Pb4Ti2ZrSnO12 (Fmm2)

This crystal was derived from Ba2TiSnO6 (Pm; itself made from BaTiO3 by substitution) by replacing Ba by Pb, then replacing 50% of the Sn by Zr in an ordered pattern.

We optimised the atoms and lattice with plane-wave HSE06 in our DFT code, keeping the symmetry. We then ran MVS (VASP) on the result. For comparison we relaxed it with r2SCAN (our DFT code) and the machine-learned potential SevenNet-0.

Computing times, on virtual CPUs of a shared AMD EPYC server
Method | k-points | One run
HSE06 (our DFT code) | 4×4×4 | 2.5 min on 4 CPUs
r2SCAN (our DFT code) | 4×4×4 | 89 s on 1 CPU
r2SCAN (our DFT code, second run) | 4×4×4 | 84 s on 2 CPUs
MVS (VASP) | 4×4×4 | not given
HISS+SOC (our DFT code) | 2×2×2 | 4.1 min on 2 CPUs
SevenNet-0 | n/a | under 1 s on 1 CPU
One run is the wall time to compute the 20-atom cell from scratch, at fixed geometry with those k-points, plus any analysis of its bands, orbitals and charges, which differs between methods.

Spin-orbit coupling is left out of the properties listed below, though the crystal holds Pb. MVS is the meta-GGA “made very simple”, a forerunner of SCAN.

Property | HSE06 | r2SCAN | SevenNet-0 | MVS
Band gap (eV) | 3.56 | 2.90 | n/a | 2.59
Formation energy (eV/atom) | −2.159 | −2.344 | −2.149 | n/a
Volume per atom (Å³) | 13.45 | 13.48 | 14.02 | n/a

In HSE06 the gap is indirect.

At 0 K, PBEsol in our DFT code finds it unstable, with imaginary vibration at the zone centre (down to 61i cm⁻¹).

Orthorhombic, Fmm2 (No. 42), with a = 8.028 Å, b = 15.927 Å, c = 8.418 Å
O 8c (0, 0.2515, 0.402), 8c (0, 0.3690, 0.151), 8c (0, 0.1299, 0.154), 8b (1/4, 1/4, 0.151), 4a (0, 0, 0.379), 4a (0, 0, 0.883), 8d (0.248, 0, 0.149)
Ti 8c (0, 0.2486, 0.108)
Zr 4a (0, 0, 0.614)
Sn 4a (0, 0, 0.121)
Pb 16e (0.254, 0.1289, 0.334)

Zr has 6 O at 1.98 to 2.27 Å; Ti has 5 O at 1.74 to 2.04 Å; Sn has 6 O at 2.00 to 2.17 Å.